Relaxed structures: SnOS

In SnOS, one O atom in 16 was replaced by N or F. All runs used one cell of 48 atoms, in which the atoms and the lattice relaxed.

SnOS (P213), relaxed in PBE:
{"group": "P2_13", "cell": {"a": 5.807}, "sites": [["O", "4a", 0.1527, 0.3473, 0.6527], ["S", "4a", 0.1744, 0.1744, 0.1744], ["Sn", "4a", 0.0613, 0.5613, 0.9387]]}

N substituting for O in SnOS (P213), 1 in 16, spin-polarized, relaxed in PBE:
{"group": "R3", "cell": {"a": 16.477, "c": 10.005}, "sites": [["N", "3a", 0, 0, 0.6544], ["O", "9b", 0.0016, 0.5007, 0.6502], ["O", "9b", 0.051, 0.8511, 0.4491], ["O", "9b", 0.0517, 0.3537, 0.4482], ["O", "9b", 0.1324, 0.1151, 0.1184], ["O", "9b", 0.1473, 0.6985, 0.4484], ["S", "3a", 0, 0, 0.3353], ["S", "9b", 0.0243, 0.2245, 0.225], ["S", "9b", 0.0244, 0.7251, 0.224], ["S", "9b", 0.0314, 0.1401, 0.8917], ["S", "9b", 0.1668, 0.833, 0.6582], ["S", "9b", 0.1958, 0.0588, 0.5556], ["Sn", "3a", 0, 0, 0.0615], ["Sn", "9b", 0.0203, 0.2907, 0.9799], ["Sn", "9b", 0.0205, 0.7918, 0.9803], ["Sn", "9b", 0.0422, 0.8948, 0.6457], ["Sn", "9b", 0.1667, 0.3337, 0.3935], ["Sn", "9b", 0.188, 0.1242, 0.3147]]}

F substituting for O in SnOS (P213), 1 in 16, relaxed in PBE:
{"group": "R3", "cell": {"a": 16.484, "c": 10.147}, "sites": [["F", "3a", 0, 0, 0.1809], ["O", "9b", 0.0506, 0.3503, 0.9483], ["O", "9b", 0.0526, 0.8486, 0.948], ["O", "9b", 0.1331, 0.1147, 0.6138], ["O", "9b", 0.1446, 0.6987, 0.9496], ["O", "9b", 0.1679, 0.831, 0.4881], ["S", "3a", 0, 0, 0.8266], ["S", "9b", 0.0259, 0.7261, 0.722], ["S", "9b", 0.0266, 0.2264, 0.7231], ["S", "9b", 0.0365, 0.1449, 0.3904], ["S", "9b", 0.167, 0.3372, 0.159], ["S", "9b", 0.1809, 0.0574, 0.0612], ["Sn", "3a", 0, 0, 0.5589], ["Sn", "9b", 0.0214, 0.79, 0.4802], ["Sn", "9b", 0.0233, 0.2943, 0.4774], ["Sn", "9b", 0.0488, 0.8898, 0.1478], ["Sn", "9b", 0.1668, 0.335, 0.8917], ["Sn", "9b", 0.1849, 0.1253, 0.8104]]}
